Relaxed structures: CoFe

In CoFe, every Fe atom was replaced by Cu, Rh or W. Each began in the structure of CoFe, and the atoms and the lattice relaxed within its symmetry.

CoFe (P21/m), spin-polarized, relaxed in PBEsol (VASP):
{"group": "P2_1/m", "cell": {"a": 2.427, "b": 3.946, "c": 4.624, "beta": 100.43}, "sites": [["Co", "2e", 0.3651, 0.75, 0.1288], ["Fe", "2e", 0.1237, 0.25, 0.3706]]}

CoFe (P21/m), spin-polarized, relaxed in RPBE (SIESTA):
{"group": "P2_1/m", "cell": {"a": 2.509, "b": 4.067, "c": 4.776, "beta": 100.57}, "sites": [["Co", "2e", 0.3707, 0.75, 0.1293], ["Fe", "2e", 0.1247, 0.25, 0.3696]]}

CoCu (started in Pmmn), spin-polarized, relaxed in RPBE (SIESTA):
{"group": "P2_1/m", "cell": {"a": 2.537, "b": 3.612, "c": 5.146, "beta": 90.04}, "sites": [["Co", "2e", 0.25, 0.75, 0.1083], ["Cu", "2e", 0.2502, 0.75, 0.6215]]}

CoRh (started in Cmcm), spin-polarized, not the ground state, relaxed in RPBE (SIESTA):
{"group": "P2_1/m", "cell": {"a": 2.665, "b": 4.058, "c": 5.048, "beta": 105.25}, "sites": [["Co", "2e", 0.436, 0.75, 0.8728], ["Rh", "2e", 0.1718, 0.75, 0.3439]]}

CoW (started in Pmma), relaxed in RPBE (SIESTA):
{"group": "P2_1/m", "cell": {"a": 2.682, "b": 4.314, "c": 4.614, "beta": 90.05}, "sites": [["Co", "2e", 0.4999, 0.25, 0.173], ["W", "2e", 0.0006, 0.75, 0.3147]]}

CoRh (P21/m), held on the lattice of CoFe, spin-polarized, relaxed in PBEsol (VASP):
{"group": "P2_1/m", "cell": {"a": 2.428, "b": 3.946, "c": 4.624, "beta": 100.43}, "sites": [["Co", "2e", 0.4483, 0.25, 0.8671], ["Rh", "2e", 0.1427, 0.25, 0.3405]]}

CoRh (P21/m), held on the lattice of CoFe, spin-polarized, relaxed in RPBE (SIESTA) (doubtful):
{"group": "P2_1/m", "cell": {"a": 2.51, "b": 4.062, "c": 4.777, "beta": 100.81}, "sites": [["Co", "2e", 0.4503, 0.25, 0.8708], ["Rh", "2e", 0.152, 0.25, 0.344]]}
